Computed properties of Cs2PbSn2Te4 (C2/m)

The starting structure is a calculated one from the Alexandria database (agm004559165).

Method
We optimised the atoms and lattice with plane-wave HSE06 in our DFT code, keeping the symmetry. For comparison we relaxed it with r2SCAN (our DFT code) and the machine-learned potential PET-MAD-S 1.6.

Computing times, on virtual CPUs of a shared Intel Xeon server
Method | k-points | One run
HSE06 (our DFT code) | 6×3×6 | 86 s on 6 CPUs
r2SCAN (our DFT code) | 6×3×6 | 2.7 min on 1 CPU
r2SCAN+rVV10 (our DFT code) | 6×3×6 | 78 s on 1 CPU
HSE03 (VASP) | 3×2×3 | not given
PET-MAD-S 1.6 | n/a | under 1 s on 1 CPU
One run is the wall time to compute the 9-atom cell from scratch, at fixed geometry with those k-points, plus any analysis of its bands, orbitals and charges, which differs between methods.

Spin-orbit coupling is left out of the properties listed below, though the crystal holds Pb and Te.

Structure
data_Cs2PbSn2Te4
_symmetry_space_group_name_H-M 'C2/m'
_symmetry_Int_Tables_number 12
_cell_length_a 19.003
_cell_length_b 4.492
_cell_length_c 9.695
_cell_angle_alpha 90
_cell_angle_beta 117.17
_cell_angle_gamma 90
loop_
_atom_site_label
_atom_site_fract_x
_atom_site_fract_y
_atom_site_fract_z
Sn1 0.6986 0 0.0459
Te1 0.1877 0 0.2394
Te2 0.4587 0 0.2006
Cs1 0.1192 0 0.549
Pb1 0 0 0

Properties
Property | Method and value
Band gap (eV) | HSE06 gives 1.10, r2SCAN gives 0.93
Formation energy (eV/atom) | HSE06 gives −0.668, r2SCAN gives −0.724, PET-MAD-S 1.6 gives −0.737
Volume per atom (Å³) | HSE06 gives 40.90, r2SCAN gives 40.73, PET-MAD-S 1.6 gives 40.62
Bulk modulus (GPa) | PET-MAD-S 1.6 gives 18
Harmonic-mean electron mass (m_e) | r2SCAN gives 0.337
Harmonic-mean hole mass (m_e) | r2SCAN gives 0.51

In HSE06 the gap is indirect. Local-orbital PBEsol+D3 in the program PySCF disagrees on the band gap, giving 0.64 eV.

Stability
At 0 K, PBEsol in our DFT code finds no imaginary vibration at the zone centre.